Computed properties of MnRhCoAl (P-43m)

MnRhCoAl was modelled from MnRhCoGa (F-43m) by replacing Ga by Al, then rearranging the Mn and Al atoms into a pattern of space group P-43m.

We optimised the atoms and lattice with plane-wave PBEsol in our DFT code, keeping the symmetry. We then ran the hybrid HSE06 (our DFT code) on the result. For comparison we relaxed it with the machine-learned potential MACE-MPA-0.

Computing times, on virtual CPUs of a shared AMD EPYC server
Method | k-points | One run
PBEsol (our DFT code) | 5×5×5 | 53 s on 1 CPU
r2SCAN (our DFT code) | 5×5×5 | 54 s on 1 CPU
TM (VASP) | 5×5×5 | not given
HSE06 (our DFT code) | 5×5×5 | 68 s on 12 CPUs
MACE-MPA-0 | n/a | under 1 s on 1 CPU
PBEsol+DMFT (w2dynamics) | 6×6×6 | not given
One run is the wall time to compute the 16-atom cell from scratch, at fixed geometry with those k-points, plus any analysis of its bands, orbitals and charges, which differs between methods. DMFT's k-points and times are for primitive cells, which can have fewer atoms, and one run covers its bands and all the iterations of its loop.

The formation energy's elemental references include antiferromagnetic fcc Mn. HSE06 tends to make a metal's bands too wide and its moments too large, so a GGA is often nearer to measurement. The density of states is a broadened average over interpolated bands, and can be 20% or more from the value at the Fermi level itself. The spins were started parallel, and another order may lie lower.

data_MnRhCoAl
_symmetry_space_group_name_H-M 'P-43m'
_symmetry_Int_Tables_number 215
_cell_length_a 5.824
_cell_length_b 5.824
_cell_length_c 5.824
_cell_angle_alpha 90
_cell_angle_beta 90
_cell_angle_gamma 90
loop_
_atom_site_label
_atom_site_fract_x
_atom_site_fract_y
_atom_site_fract_z
Mn1 0 0 0.5
Al1 0.5 0.5 0.5
Co1 0.2478 0.2478 0.7522
Al2 0 0.5 0.5
Mn2 0 0 0
Rh1 0.252 0.252 0.252

Property | Method and value
Formation energy (eV/atom) | PBEsol gives −0.414, MACE-MPA-0 gives −0.470
Spin moment per atom (μB) | PBEsol gives 1.07, HSE06 gives 1.29
Volume per atom (Å³) | PBEsol gives 12.34, MACE-MPA-0 gives 12.91
Bulk modulus (GPa) | PBEsol gives 202, MACE-MPA-0 gives 186
Density of states within 0.4 eV of E_F (states/eV per atom) | PBEsol gives 0.69, HSE06 gives 0.33

It has no band gap in PBEsol, and the states at the Fermi level are mainly Mn d and Co d. It has none in HSE06 either. Dynamical mean-field theory (PBEsol+DMFT in w2dynamics; U = 7.3 eV and J = 0.88 eV on Co d; U = 6 eV and J = 0.76 eV on Mn d; U = 4.5 eV and J = 0.67 eV on Rh d) describes the paramagnet at 600 K. Such results depend on U and J. The paramagnet is a bad metal, in which d electrons of Mn scatter too strongly to form quasiparticles, so it has no mass enhancement. It has unscreened d moments of up to 3.7 μB.

At 0 K, PBEsol finds no imaginary vibration at the zone centre. In PBEsol another ordering, of space group F-43m, lies 44 meV/atom lower.